Computed properties of Ru2Cu3PtAl6 (P4/mmm)

This crystal was built from Ru2Co3PtAl6 (P4/mmm; itself made from RuCoAl2 by substitution) by replacing Co by Cu.

Structure relaxed by r2SCAN in our DFT code. Relaxed separately: the hybrid HSE06 (our DFT code), PBEsol (our DFT code) and the machine-learned potential PET-OMat-S.

Computing times, on virtual CPUs of a shared AMD EPYC server
Method | k-points | One run
r2SCAN (our DFT code) | 11×11×2 | 97 s on 1 CPU
PBEsol (our DFT code) | 11×11×2 | 56 s on 1 CPU
MN15-L (VASP) | 11×11×2 | not given
TPSS (VASP) | 11×11×2 | not given
HSE06 (our DFT code) | 10×10×2 | 61 s on 6 CPUs
HISS (our DFT code) | 10×10×2 | 59 s on 6 CPUs
PET-OMat-S | n/a | under 1 s on 1 CPU
One run is the wall time to compute the 12-atom cell from scratch, at fixed geometry with those k-points, plus any analysis of its bands, orbitals and charges, which differs between methods.

HSE06 tends to make a metal's bands too wide and its moments too large, so a GGA is often nearer to measurement. The density of states is a broadened average over interpolated bands, and can be 20% or more from the value at the Fermi level itself.

data_Ru2Cu3PtAl6
_symmetry_space_group_name_H-M 'P4/mmm'
_symmetry_Int_Tables_number 123
_cell_length_a 3.04
_cell_length_b 3.04
_cell_length_c 17.302
_cell_angle_alpha 90
_cell_angle_beta 90
_cell_angle_gamma 90
loop_
_atom_site_label
_atom_site_fract_x
_atom_site_fract_y
_atom_site_fract_z
Al1 0 0 0.088
Al2 0 0 0.4152
Al3 0 0 0.2563
Cu1 0.5 0.5 0.1709
Cu2 0.5 0.5 0.5
Ru1 0.5 0.5 0.336
Pt1 0.5 0.5 0

Property | r2SCAN | HSE06 | PBEsol | PET-OMat-S
Formation energy (eV/atom) | −0.588 | −0.661 | −0.538 | −0.539
Volume per atom (Å³) | 13.32 | 13.42 | 13.26 | 13.64
Bulk modulus (GPa) | 169 | n/a | 167 | 150
Density of states within 0.4 eV of E_F (states/eV per atom) | 0.26 | 0.22 | 0.28 | n/a
Shear modulus (GPa) | 76 | n/a | 71 | 69
Debye temperature from elasticity (K) | 440 | n/a | 425 | 418
Highest phonon at Γ (cm⁻¹) | n/a | n/a | 409 | 403

It has no band gap in r2SCAN. It has none in HSE06 or HISS either.

At 0 K, PBEsol finds no imaginary vibration at the zone centre.